Relaxed structures: Y4SiPTe2

In Y4SiPTe2, one Si atom in 4 was replaced by As, In or Sn. All runs used one cell of 32 atoms, in which the atoms and the lattice relaxed.

As substituting for Si in Y4SiPTe2 (P2/m), 1 in 4, relaxed in r2SCAN:
{"group": "C2/m", "cell": {"a": 14.464, "b": 16.702, "c": 8.554, "beta": 124.32}, "sites": [["As", "2a", 0, 0, 0], ["P", "8j", 0.2494, 0.1247, 0.9998], ["Si", "2b", 0, 0.5, 0], ["Si", "4g", 0, 0.2498, 0], ["Te", "2c", 0, 0, 0.5], ["Te", "2d", 0, 0.5, 0.5], ["Te", "4h", 0, 0.2506, 0.5], ["Te", "8j", 0.2492, 0.1247, 0.4981], ["Y", "4i", 0.2375, 0.5, 0.2136], ["Y", "4i", 0.2405, 0, 0.214], ["Y", "8j", 0.0115, 0.3753, 0.7843], ["Y", "8j", 0.0122, 0.1271, 0.7834], ["Y", "8j", 0.2378, 0.2501, 0.2134]]}

As substituting for Si in Y4SiPTe2 (P2/m), 1 in 4, relaxed in PBEsol:
{"group": "C2/m", "cell": {"a": 14.257, "b": 16.459, "c": 8.437, "beta": 124.3}, "sites": [["As", "2a", 0, 0, 0], ["P", "8j", 0.2495, 0.1248, 0.9998], ["Si", "2b", 0, 0.5, 0], ["Si", "4g", 0, 0.25, 0], ["Te", "2c", 0, 0, 0.5], ["Te", "2d", 0, 0.5, 0.5], ["Te", "4h", 0, 0.2506, 0.5], ["Te", "8j", 0.2494, 0.1248, 0.4985], ["Y", "4i", 0.2385, 0.5, 0.2149], ["Y", "4i", 0.2408, 0, 0.2147], ["Y", "8j", 0.0113, 0.3753, 0.7824], ["Y", "8j", 0.012, 0.1267, 0.7821], ["Y", "8j", 0.2388, 0.2501, 0.2148]]}

As substituting for Si in Y4SiPTe2 (P2/m), 1 in 4, relaxed in HSE06:
{"group": "C2/m", "cell": {"a": 14.409, "b": 16.638, "c": 8.522, "beta": 124.31}, "sites": [["As", "2a", 0, 0, 0], ["P", "8j", 0.2494, 0.1247, 0.9998], ["Si", "2b", 0, 0.5, 0], ["Si", "4g", 0, 0.2499, 0], ["Te", "2c", 0, 0, 0.5], ["Te", "2d", 0, 0.5, 0.5], ["Te", "4h", 0, 0.2507, 0.5], ["Te", "8j", 0.2492, 0.1247, 0.4981], ["Y", "4i", 0.2376, 0.5, 0.2137], ["Y", "4i", 0.2406, 0, 0.2142], ["Y", "8j", 0.0115, 0.3754, 0.7842], ["Y", "8j", 0.0121, 0.1271, 0.7832], ["Y", "8j", 0.2379, 0.2501, 0.2136]]}

In substituting for Si in Y4SiPTe2 (P2/m), 1 in 4, relaxed in r2SCAN:
{"group": "C2/m", "cell": {"a": 14.578, "b": 16.795, "c": 8.584, "beta": 124.51}, "sites": [["In", "2a", 0, 0, 0], ["P", "8j", 0.2487, 0.3744, 0.0003], ["Si", "2b", 0, 0.5, 0], ["Si", "4g", 0, 0.2499, 0], ["Te", "2c", 0, 0, 0.5], ["Te", "2d", 0, 0.5, 0.5], ["Te", "4h", 0, 0.2531, 0.5], ["Te", "8j", 0.25, 0.125, 0.5009], ["Y", "4i", 0.2375, 0.5, 0.2135], ["Y", "4i", 0.2459, 0, 0.2202], ["Y", "8j", 0.0103, 0.3751, 0.7847], ["Y", "8j", 0.0118, 0.1289, 0.7748], ["Y", "8j", 0.2366, 0.2498, 0.213]]}

In substituting for Si in Y4SiPTe2 (P2/m), 1 in 4, relaxed in PBEsol:
{"group": "C2/m", "cell": {"a": 14.372, "b": 16.508, "c": 8.474, "beta": 124.55}, "sites": [["In", "2a", 0, 0, 0], ["P", "8j", 0.2489, 0.3746, 0.0003], ["Si", "2b", 0, 0.5, 0], ["Si", "4g", 0, 0.2492, 0], ["Te", "2c", 0, 0, 0.5], ["Te", "2d", 0, 0.5, 0.5], ["Te", "4h", 0, 0.254, 0.5], ["Te", "8j", 0.2496, 0.1248, 0.5002], ["Y", "4i", 0.2383, 0.5, 0.2144], ["Y", "4i", 0.2482, 0, 0.2222], ["Y", "8j", 0.0101, 0.3753, 0.7832], ["Y", "8j", 0.012, 0.1297, 0.7717], ["Y", "8j", 0.2376, 0.2498, 0.2143]]}

In substituting for Si in Y4SiPTe2 (P2/m), 1 in 4, relaxed in HSE06:
{"group": "C2/m", "cell": {"a": 14.529, "b": 16.739, "c": 8.554, "beta": 124.52}, "sites": [["In", "2a", 0, 0, 0], ["P", "8j", 0.2485, 0.3744, 0.0003], ["Si", "2b", 0, 0.5, 0], ["Si", "4g", 0, 0.2498, 0], ["Te", "2c", 0, 0, 0.5], ["Te", "2d", 0, 0.5, 0.5], ["Te", "4h", 0, 0.2533, 0.5], ["Te", "8j", 0.25, 0.125, 0.501], ["Y", "4i", 0.2376, 0.5, 0.2137], ["Y", "4i", 0.246, 0, 0.2203], ["Y", "8j", 0.0102, 0.375, 0.7849], ["Y", "8j", 0.0119, 0.1289, 0.7745], ["Y", "8j", 0.2366, 0.2498, 0.2131]]}

Sn substituting for Si in Y4SiPTe2 (P2/m), 1 in 4, relaxed in r2SCAN:
{"group": "C2/m", "cell": {"a": 14.567, "b": 16.814, "c": 8.583, "beta": 124.45}, "sites": [["P", "8j", 0.2493, 0.3746, 0.0006], ["Si", "2b", 0, 0.5, 0], ["Si", "4g", 0, 0.2503, 0], ["Sn", "2a", 0, 0, 0], ["Te", "2c", 0, 0, 0.5], ["Te", "2d", 0, 0.5, 0.5], ["Te", "4h", 0, 0.2537, 0.5], ["Te", "8j", 0.2496, 0.1249, 0.4995], ["Y", "4i", 0.2372, 0.5, 0.2139], ["Y", "4i", 0.2464, 0, 0.2188], ["Y", "8j", 0.0106, 0.3756, 0.7853], ["Y", "8j", 0.0125, 0.13, 0.7764], ["Y", "8j", 0.2369, 0.2501, 0.2132]]}

Sn substituting for Si in Y4SiPTe2 (P2/m), 1 in 4, relaxed in PBEsol:
{"group": "C2/m", "cell": {"a": 14.359, "b": 16.558, "c": 8.464, "beta": 124.46}, "sites": [["P", "8j", 0.2493, 0.3746, 0.0005], ["Si", "2b", 0, 0.5, 0], ["Si", "4g", 0, 0.2502, 0], ["Sn", "2a", 0, 0, 0], ["Te", "2c", 0, 0, 0.5], ["Te", "2d", 0, 0.5, 0.5], ["Te", "4h", 0, 0.2542, 0.5], ["Te", "8j", 0.2493, 0.1248, 0.4992], ["Y", "4i", 0.2382, 0.5, 0.215], ["Y", "4i", 0.2473, 0, 0.2202], ["Y", "8j", 0.0103, 0.3756, 0.7835], ["Y", "8j", 0.0125, 0.1301, 0.7743], ["Y", "8j", 0.238, 0.25, 0.2147]]}

Sn substituting for Si in Y4SiPTe2 (P2/m), 1 in 4, relaxed in HSE06:
{"group": "C2/m", "cell": {"a": 14.513, "b": 16.753, "c": 8.551, "beta": 124.45}, "sites": [["P", "8j", 0.2493, 0.3746, 0.0006], ["Si", "2b", 0, 0.5, 0], ["Si", "4g", 0, 0.2503, 0], ["Sn", "2a", 0, 0, 0], ["Te", "2c", 0, 0, 0.5], ["Te", "2d", 0, 0.5, 0.5], ["Te", "4h", 0, 0.2539, 0.5], ["Te", "8j", 0.2495, 0.1249, 0.4994], ["Y", "4i", 0.2373, 0.5, 0.2141], ["Y", "4i", 0.2465, 0, 0.219], ["Y", "8j", 0.0106, 0.3756, 0.7854], ["Y", "8j", 0.0126, 0.13, 0.7762], ["Y", "8j", 0.237, 0.25, 0.2134]]}
